Relaxed structures: ZnInGa

Films of ZnInGa with (001) faces were cut to different thicknesses. Each has the bulk's composition, and bare surfaces. Indices refer to the conventional cell of the ordered crystal (C2/m). The in-plane lattice was held at the bulk's, and all atoms relaxed.

The (001) surface of ZnInGa (C2/m), 6.0 Å film, relaxed in PBEsol:
6
Lattice="5.2721 -0.0003 0 -1.5064 3.69 0 0 0 18.2291" pbc="T T F"
Ga 2.891 3.333 6.731
Zn -0.584 1.914 7.949
In 1.993 0.813 8.13
In 3.201 3.459 10.099
Zn 0.505 2.359 10.28
Ga 2.303 0.94 11.498

The (001) surface of ZnInGa (C2/m), 11.9 Å film, relaxed in PBEsol:
12
Lattice="5.2721 -0.0003 0 -1.5064 3.69 0 0 0 24.1852" pbc="T T F"
Ga 2.699 3.254 6.908
In 1.764 0.72 7.911
Zn 4.471 1.825 8.078
In 3.022 3.386 10.145
Zn 0.473 2.346 10.209
Ga 2.086 0.852 11.682
Ga -0.697 1.868 12.503
Zn 0.916 0.374 13.977
In 2.132 3.023 14.04
Zn 2.19 0.894 16.107
In -0.375 1.999 16.274
Ga 2.456 3.155 17.277

The (001) surface of ZnInGa (C2/m), 17.9 Å film, relaxed in PBEsol:
18
Lattice="5.2721 -0.0003 0 -1.5064 3.69 0 0 0 30.1413" pbc="T T F"
Ga 2.773 3.285 6.857
In 1.853 0.757 7.962
Zn -0.712 1.862 8.016
In 3.074 3.407 10.103
Zn 0.518 2.364 10.191
Ga 2.07 0.845 11.685
Ga -0.753 1.845 12.436
Zn 0.836 0.341 13.962
In 2.029 2.981 14.063
In -0.68 1.875 16.078
Zn 2.02 0.825 16.18
Ga 2.102 3.011 17.705
Ga 0.786 0.321 18.457
Zn 0.831 2.492 19.95
In 3.548 1.448 20.039
Zn 2.062 2.994 22.126
In 1.003 0.409 22.179
Ga 3.849 1.571 23.285
